Relaxed structures: YAlSe3

Biaxial strain was applied to YAlSe3 in the (0001) plane. Positive strain is tensile. The atoms and the rest of the lattice relaxed, so that the only stress is the imposed one.

YAlSe3 (R32), -1% biaxial strain in the (0001) plane, relaxed in PBEsol (VASP):
{"group": "R32", "cell": {"a": 6.724, "c": 18.348}, "sites": [["Al", "6c", 0, 0, 0.0974], ["Se", "9d", 0, 0.7185, 0], ["Se", "9e", 0, 0.3341, 0.5], ["Y", "6c", 0, 0, 0.402]]}

YAlSe3 (R32), -2% biaxial strain in the (0001) plane, relaxed in PBEsol (VASP):
{"group": "R32", "cell": {"a": 6.656, "c": 18.539}, "sites": [["Al", "6c", 0, 0, 0.0965], ["Se", "9d", 0, 0.7166, 0], ["Se", "9e", 0, 0.336, 0.5], ["Y", "6c", 0, 0, 0.4034]]}

YAlSe3 (R32), -3% biaxial strain in the (0001) plane, relaxed in PBEsol (VASP):
{"group": "R32", "cell": {"a": 6.588, "c": 18.729}, "sites": [["Al", "6c", 0, 0, 0.0956], ["Se", "9d", 0, 0.7145, 0], ["Se", "9e", 0, 0.338, 0.5], ["Y", "6c", 0, 0, 0.4048]]}

YAlSe3 (R32), -3% biaxial strain in the (0001) plane, other dimensions held, relaxed in PBEsol (VASP):
{"group": "R32", "cell": {"a": 6.588, "c": 18.156}, "sites": [["Al", "6c", 0, 0, 0.0971], ["Se", "9d", 0, 0.7165, 0], ["Se", "9e", 0, 0.3378, 0.5], ["Y", "6c", 0, 0, 0.4031]]}
